Relaxed structures: TaNiAl2

In TaNiAl2, every Ni atom was replaced by Ti, Cu, Ag or Pt. Each began in the structure of TaNiAl2, and the atoms and the lattice relaxed within its symmetry.

TaNiAl2 (I4/mmm), unstable to distortion according to a learned potential, relaxed in PBE (VASP):
{"group": "I4/mmm", "cell": {"a": 3.888, "c": 7.869}, "sites": [["Al", "4d", 0, 0.5, 0.25], ["Ni", "2b", 0, 0, 0.5], ["Ta", "2a", 0, 0, 0]]}

TaAgAl2 (I4/mmm), held on the lattice of TaNiAl2, relaxed in PBE (VASP):
{"group": "I4/mmm", "cell": {"a": 3.889, "c": 7.868}, "sites": [["Ag", "2b", 0, 0, 0.5], ["Al", "4d", 0, 0.5, 0.25], ["Ta", "2a", 0, 0, 0]]}
